Crystal record: Lu3CoO6 (Cmc21)

The starting structure is that of Y3GaO6 (Cmc21), with Ga replaced by Co, and Y replaced by Lu. With the Lu_3 pseudopotential, Lu's bonds to O and F come out up to about 1% shorter than in all-electron runs with the same functional, and volumes up to 4% smaller.

Method
VASP relaxed the atoms and the lattice in PBE+U, with PBE PAW potentials (O, Co, Lu_3), a 520 eV cutoff, Gaussian smearing of 0.05 eV, U = 3.32 eV on Co d and 4×4×4 k-points along the computed cell's own vectors. r2SCAN was run once at that geometry, with no U, from the same starting spins. The spins are collinear and spin–orbit coupling is left out, so no moment has an orbital part. An atom's moment is the part within a sphere round it, so the atoms' moments needn't add up to the cell's. In a test, such moments on V to Ni lay typically 0.2 to 0.4 μB from measured ordered moments. In a test, a search of spin orders like the one below ended with antiparallel spins for three in four known antiferromagnets, and with parallel ones for seven in eight ferromagnets.

Computing times, on virtual CPUs of a shared Intel Xeon server
Method | k-points | Work | Runs | Total CPU time
PBE+U (VASP) | 4×4×4 | 1 cell of 20 atoms, relaxed | 11 | 3.7 h
r2SCAN (VASP) | 4×4×4 | 1 cell of 20 atoms, fixed geometry | 1 | 30 min
A total includes any relaxation, mostly from another method's geometry, and further runs for band edges, spin states, other properties or references, whose cells and meshes can differ.

The PBE+U formation energy is against the pure elements, each relaxed by the same method but with no U on Co. It includes the fitted corrections of Wang et al. (2021) that the Materials Project uses: −0.687 eV for each O and −1.638 eV for each Co. In a test on known compounds, such values lay typically 0.05 eV per atom from measured enthalpies, and over 0.18 in one case of ten. It doesn't show whether the crystal is stable against other compounds.

Structure
The crystal is orthorhombic, Cmc21 (No. 36), with a = 8.677 Å, b = 10.853 Å, c = 5.322 Å. These and the sites are of the conventional cell, and the computed one has 20 atoms.

Element | Site | Position | Spin moment in PBE+U (μB) | Spin moment in r2SCAN (μB)
O | 8b | 0.3391, 0.0186, 0.1894 | 0.01 | 0.01
O | 4a | 0, 0.2161, 0.6550 | 0.20 | 0.22
O | 8b | 0.1591, 0.2652, 0.1845 | 0.17 | 0.18
O | 4a | 0, 0.0400, 0.1714 | 0.23 | 0.25
Co | 4a | 0, 0.1865, 0.9928 | 2.98 | 2.93
Lu | 8b | 0.1965, 0.1080, 0.4649 | 0.02 | 0.02
Lu | 4a | 0, 0.3988, 0.4123 | 0.01 | 0.00

Results
Net spin moment of the 20-atom cell: PBE+U gives 8.00 μB, r2SCAN gives 7.99 μB
Formation energy: PBE+U gives −3.384 eV/atom
Volume: PBE+U gives 12.53 Å³ per atom

In PBE+U the state given has parallel spins, and a gap at the computed k-points. Its spins started with sizes of 4 μB on Co. The crystal was first relaxed from a start with parallel spins, and one other pattern of signs was then tried at that geometry. The first state is the one given. The other had antiparallel spins that cancel, and lay 3 meV per atom of Co above it. So small a difference leaves the true order open. The same was done from low starting moments on Co, which ended 52 meV per atom higher, with up to 1.9 μB on Co. The relaxation kept the symmetry of the atoms and their starting spins. Any distortions of under 0.02 Å were then averaged out.